Relaxed structures from a DFT study of In on Ga's site in GaP (F-43m); neutral

They can include metastable forms, forms that only their symmetry keeps from distorting, and reference structures, such as a clean host or a free molecule. Many lattices were held, and may come from another functional.

A supercell with the defect (31 Ga, 1 In and 32 P atoms), relaxed in r2SCAN:
64
Lattice="0 10.9335 0 -10.9335 0 0 0 0 10.9335" pbc="T T T"
Ga -5.467 -0.001 0.001
In -0.001 0 0.001
Ga -8.177 2.757 0.003
Ga -5.467 5.466 0.001
Ga -0.001 5.466 0.001
Ga -2.757 8.176 0.003
P -9.49 1.444 1.442
P -4.099 1.367 1.366
P -6.82 4.113 1.37
P -1.366 4.101 1.366
P -9.566 6.834 1.366
P -4.112 6.822 1.37
P -1.442 9.492 1.442
P -6.833 9.567 1.366
Ga -5.465 2.733 2.735
Ga -8.2 5.468 2.735
Ga -2.735 5.464 2.735
Ga -5.469 8.199 2.735
Ga -8.177 0.002 2.758
Ga -10.932 2.757 2.758
Ga -0.003 8.176 2.757
Ga -2.757 10.931 2.758
P -6.82 1.371 4.112
P -1.366 1.367 4.099
P -9.562 4.113 4.112
P -4.099 4.101 4.099
P -6.833 6.834 4.099
P -1.37 6.822 4.112
P -9.566 9.568 4.099
P -4.112 9.563 4.112
Ga -5.467 -0.001 5.467
Ga -0.001 -0.001 5.467
Ga -8.2 2.733 5.469
Ga -2.735 2.733 5.465
Ga -5.467 5.466 5.467
Ga -0.001 5.466 5.467
Ga -8.2 8.199 5.465
Ga -2.735 8.199 5.469
P -9.566 1.367 6.833
P -4.112 1.371 6.82
P -6.833 4.101 6.833
P -1.37 4.113 6.82
P -9.562 6.822 6.82
P -4.099 6.834 6.833
P -6.82 9.563 6.82
P -1.366 9.567 6.833
Ga -2.758 0.002 8.177
Ga -5.469 2.733 8.2
Ga -0.003 2.757 8.177
Ga -8.2 5.464 8.2
Ga -2.735 5.468 8.2
Ga -10.932 8.176 8.177
Ga -5.465 8.199 8.2
Ga -8.177 10.931 8.177
P -1.442 1.444 9.49
P -9.49 9.492 9.49
P -6.833 1.367 9.566
P -9.566 4.101 9.566
P -4.112 4.113 9.562
P -6.82 6.822 9.562
P -1.366 6.834 9.566
P -4.099 9.567 9.566
Ga -2.758 2.757 10.932
Ga -8.177 8.176 10.932

A supercell with the defect (107 Ga, 1 In and 108 P atoms), relaxed in r2SCAN:
216
Lattice="0 16.4002 0 -16.4002 0 0 0 0 16.4002" pbc="T T T"
Ga -10.932 0 0
Ga -5.468 0 0
In -0.001 -0.001 0.001
Ga -8.2 2.735 0
Ga -13.639 2.761 0.002
Ga -10.922 5.478 0
Ga -5.478 5.478 0
Ga 0 5.468 0
Ga -13.666 8.2 0
Ga -8.2 8.2 0
Ga -2.735 8.2 0
Ga -10.922 10.922 0
Ga -5.478 10.922 0
Ga 0 10.932 0
Ga -2.761 13.639 0.003
Ga -8.2 13.666 0
P -14.955 1.446 1.445
P -9.566 1.367 1.367
P -4.101 1.367 1.367
P -12.28 4.12 1.371
P -6.835 4.102 1.367
P -1.367 4.101 1.367
P -15.033 6.834 1.367
P -9.561 6.839 1.369
P -4.102 6.835 1.367
P -12.299 9.566 1.367
P -6.839 9.561 1.369
P -1.367 9.566 1.367
P -15.033 12.299 1.367
P -9.565 12.299 1.367
P -4.12 12.28 1.371
P -12.299 15.033 1.367
P -6.834 15.033 1.367
P -1.447 14.954 1.447
Ga -8.2 0 2.735
Ga -10.928 2.736 2.736
Ga -5.468 2.734 2.734
Ga -13.664 5.472 2.736
Ga -8.199 5.468 2.735
Ga -2.734 5.468 2.734
Ga -10.932 8.201 2.735
Ga -5.468 8.199 2.735
Ga 0 8.2 2.735
Ga -13.666 10.932 2.734
Ga -8.201 10.932 2.735
Ga -2.736 10.928 2.736
Ga -10.932 13.666 2.734
Ga -5.472 13.664 2.736
Ga -13.639 0.003 2.761
Ga -16.397 2.761 2.761
Ga -0.003 13.639 2.761
Ga -2.761 16.398 2.761
P -12.28 1.371 4.12
P -6.835 1.367 4.102
P -1.367 1.367 4.101
P -15.029 4.12 4.12
P -9.564 4.103 4.103
P -4.1 4.1 4.1
P -12.298 6.836 4.102
P -6.833 6.833 4.101
P -1.367 6.835 4.102
P -15.033 9.566 4.102
P -9.567 9.567 4.101
P -4.103 9.564 4.103
P -12.3 12.3 4.1
P -6.836 12.298 4.103
P -1.371 12.28 4.12
P -15.033 15.033 4.101
P -9.565 15.033 4.102
P -4.12 15.029 4.12
Ga -10.922 0 5.478
Ga -5.478 0 5.478
Ga 0 0 5.468
Ga -13.664 2.736 5.472
Ga -8.199 2.735 5.468
Ga -2.734 2.734 5.468
Ga -10.932 5.468 5.468
Ga -5.467 5.467 5.467
Ga 0 5.478 5.478
Ga -13.665 8.201 5.468
Ga -8.2 8.2 5.467
Ga -2.735 8.199 5.468
Ga -10.933 10.933 5.467
Ga -5.468 10.932 5.468
Ga 0 10.922 5.478
Ga -13.666 13.666 5.468
Ga -8.201 13.665 5.468
Ga -2.736 13.664 5.472
P -15.033 1.367 6.834
P -9.561 1.369 6.839
P -4.102 1.367 6.835
P -12.298 4.103 6.836
P -6.833 4.101 6.833
P -1.367 4.102 6.835
P -15.031 6.839 6.839
P -9.566 6.834 6.834
P -4.101 6.833 6.833
P -12.299 9.567 6.833
P -6.834 9.566 6.834
P -1.369 9.561 6.839
P -15.033 12.299 6.835
P -9.567 12.299 6.833
P -4.103 12.298 6.836
P -12.299 15.033 6.835
P -6.839 15.031 6.839
P -1.367 15.033 6.834
Ga -13.666 0 8.2
Ga -8.2 0 8.2
Ga -2.735 0 8.2
Ga -10.932 2.735 8.201
Ga -5.468 2.735 8.199
Ga 0 2.735 8.2
Ga -13.665 5.468 8.201
Ga -8.2 5.467 8.2
Ga -2.735 5.468 8.199
Ga -10.933 8.2 8.2
Ga -5.467 8.2 8.2
Ga 0 8.2 8.2
Ga -13.665 10.933 8.199
Ga -8.2 10.933 8.2
Ga -2.735 10.932 8.201
Ga -10.932 13.665 8.199
Ga -5.468 13.665 8.201
Ga 0 13.666 8.2
P -12.299 1.367 9.565
P -6.839 1.369 9.561
P -1.367 1.367 9.566
P -15.033 4.102 9.565
P -9.567 4.102 9.567
P -4.102 4.103 9.564
P -12.299 6.833 9.567
P -6.834 6.834 9.566
P -1.369 6.839 9.561
P -15.031 9.561 9.561
P -9.566 9.566 9.566
P -4.101 9.567 9.567
P -12.298 12.298 9.564
P -6.833 12.299 9.567
P -1.367 12.299 9.565
P -15.033 15.033 9.566
P -9.561 15.031 9.561
P -4.102 15.033 9.565
Ga -10.922 0 10.922
Ga -5.478 0 10.922
Ga 0 0 10.932
Ga -13.666 2.734 10.932
Ga -8.201 2.735 10.932
Ga -2.736 2.736 10.928
Ga -10.933 5.467 10.933
Ga -5.468 5.468 10.932
Ga 0 5.478 10.922
Ga -13.665 8.199 10.932
Ga -8.2 8.2 10.933
Ga -2.735 8.201 10.932
Ga -10.932 10.932 10.932
Ga -5.467 10.933 10.933
Ga 0 10.922 10.922
Ga -13.664 13.664 10.928
Ga -8.199 13.665 10.932
Ga -2.734 13.667 10.932
P -15.033 1.367 12.299
P -9.565 1.367 12.299
P -4.12 1.371 12.28
P -12.3 4.1 12.3
P -6.836 4.103 12.298
P -1.371 4.12 12.28
P -15.033 6.835 12.299
P -9.567 6.833 12.299
P -4.102 6.836 12.298
P -12.298 9.564 12.298
P -6.833 9.567 12.299
P -1.367 9.566 12.299
P -15.029 12.28 12.28
P -9.564 12.298 12.298
P -4.1 12.3 12.3
P -12.28 15.03 12.28
P -6.835 15.033 12.299
P -1.367 15.033 12.299
Ga -2.761 0.003 13.639
Ga -0.002 2.761 13.639
Ga -16.397 13.639 13.639
Ga -13.639 16.398 13.639
Ga -8.2 0 13.666
Ga -10.932 2.734 13.666
Ga -5.472 2.736 13.664
Ga -13.666 5.468 13.666
Ga -8.201 5.468 13.665
Ga -2.736 5.472 13.664
Ga -10.932 8.199 13.665
Ga -5.468 8.201 13.665
Ga 0 8.2 13.666
Ga -13.664 10.928 13.664
Ga -8.199 10.933 13.665
Ga -2.734 10.932 13.666
Ga -10.928 13.664 13.664
Ga -5.468 13.666 13.666
P -12.299 1.367 15.033
P -6.834 1.367 15.033
P -1.445 1.446 14.955
P -15.033 4.101 15.033
P -9.565 4.102 15.033
P -4.12 4.12 15.029
P -12.299 6.835 15.033
P -6.839 6.839 15.031
P -1.367 6.834 15.033
P -15.033 9.566 15.033
P -9.561 9.561 15.031
P -4.102 9.566 15.033
P -12.28 12.28 15.029
P -6.835 12.299 15.033
P -1.367 12.299 15.033
P -14.955 14.955 14.955
P -9.566 15.033 15.033
P -4.101 15.033 15.033
Ga -2.761 2.761 16.397
Ga -13.639 13.639 16.397

A supercell with the defect (31 Ga, 1 In and 32 P atoms), relaxed in HSE06 with r2SCAN's correction to the forces for the k-mesh:
64
Lattice="0 10.9251 0 -10.9251 0 0 0 0 10.9251" pbc="T T T"
Ga -5.463 0 0
In 0 0 0
Ga -8.171 2.755 0.002
Ga -5.463 5.462 0
Ga 0 5.462 0
Ga -2.755 8.17 0.002
P -9.483 1.442 1.441
P -4.097 1.366 1.365
P -6.815 4.11 1.37
P -1.365 4.098 1.365
P -9.559 6.829 1.365
P -4.109 6.816 1.369
P -1.44 9.485 1.44
P -6.828 9.56 1.365
Ga -5.461 2.731 2.733
Ga -8.194 5.464 2.732
Ga -2.732 5.46 2.732
Ga -5.465 8.193 2.732
Ga -8.171 0.001 2.755
Ga -10.924 2.754 2.755
Ga -0.002 8.17 2.755
Ga -2.755 10.923 2.755
P -6.815 1.37 4.109
P -1.365 1.366 4.097
P -9.555 4.11 4.109
P -4.096 4.097 4.096
P -6.828 6.829 4.096
P -1.369 6.816 4.109
P -9.559 9.56 4.096
P -4.109 9.556 4.109
Ga -5.463 -0.001 5.463
Ga 0 0 5.463
Ga -8.194 2.731 5.465
Ga -2.733 2.731 5.461
Ga -5.463 5.462 5.463
Ga 0 5.462 5.463
Ga -8.194 8.193 5.461
Ga -2.732 8.193 5.465
P -9.559 1.366 6.828
P -4.109 1.37 6.815
P -6.828 4.097 6.828
P -1.37 4.11 6.815
P -9.555 6.816 6.815
P -4.096 6.829 6.828
P -6.815 9.556 6.815
P -1.365 9.56 6.828
Ga -2.755 0.001 8.171
Ga -5.465 2.731 8.194
Ga -0.002 2.754 8.171
Ga -8.194 5.46 8.194
Ga -2.732 5.464 8.194
Ga -10.924 8.17 8.171
Ga -5.461 8.193 8.194
Ga -8.171 10.923 8.171
P -1.441 1.442 9.483
P -9.483 9.484 9.483
P -6.828 1.366 9.559
P -9.559 4.097 9.559
P -4.109 4.11 9.555
P -6.815 6.816 9.555
P -1.365 6.829 9.559
P -4.097 9.56 9.559
Ga -2.755 2.754 10.924
Ga -8.171 8.17 10.924

A supercell with the defect (31 Ga, 1 In and 32 P atoms), relaxed in PBEsol with r2SCAN's correction to the forces for the k-mesh:
64
Lattice="0 10.9486 0 -10.9486 0 0 0 0 10.9486" pbc="T T T"
Ga -5.475 -0.001 0.001
In -0.001 0 0.001
Ga -8.189 2.759 0.001
Ga -2.761 2.759 0
Ga -5.475 5.474 0.001
Ga -0.001 5.474 0.001
Ga -8.19 8.188 -0.001
Ga -2.76 8.188 0.002
P -9.507 1.442 1.44
P -4.105 1.369 1.368
P -6.83 4.118 1.372
P -1.368 4.106 1.368
P -9.579 6.844 1.368
P -4.117 6.832 1.372
P -1.44 9.509 1.44
P -6.842 9.581 1.368
Ga -5.473 2.737 2.738
Ga -8.212 5.476 2.738
Ga -2.738 5.472 2.738
Ga -5.477 8.21 2.738
Ga -8.189 0.001 2.76
Ga 0.001 2.759 2.761
Ga -0.002 8.188 2.76
Ga -2.76 10.947 2.76
P -6.83 1.373 4.117
P -1.368 1.369 4.105
P -9.575 4.118 4.117
P -4.105 4.106 4.105
P -6.842 6.844 4.105
P -1.372 6.832 4.117
P -9.579 9.581 4.105
P -4.117 9.577 4.117
Ga -5.475 -0.001 5.475
Ga -0.001 -0.001 5.475
Ga -8.212 2.737 5.477
Ga -2.738 2.737 5.473
Ga -5.475 5.474 5.475
Ga -0.001 5.474 5.475
Ga -8.212 8.21 5.473
Ga -2.738 8.21 5.477
P -9.579 1.369 6.842
P -4.117 1.373 6.83
P -6.842 4.106 6.842
P -1.372 4.118 6.83
P -9.575 6.832 6.83
P -4.105 6.844 6.842
P -6.831 9.576 6.831
P -1.368 9.581 6.842
Ga -2.761 0.001 8.189
Ga -5.477 2.737 8.212
Ga -0.002 2.759 8.189
Ga -8.212 5.472 8.212
Ga -2.738 5.476 8.212
Ga -5.473 8.21 8.212
Ga 0.001 8.188 8.19
Ga -8.19 10.947 8.19
P -1.44 1.442 9.507
P -9.507 9.509 9.507
P -6.842 1.369 9.579
P -9.579 4.107 9.579
P -4.117 4.118 9.575
P -6.83 6.832 9.575
P -1.368 6.844 9.579
P -4.105 9.581 9.579
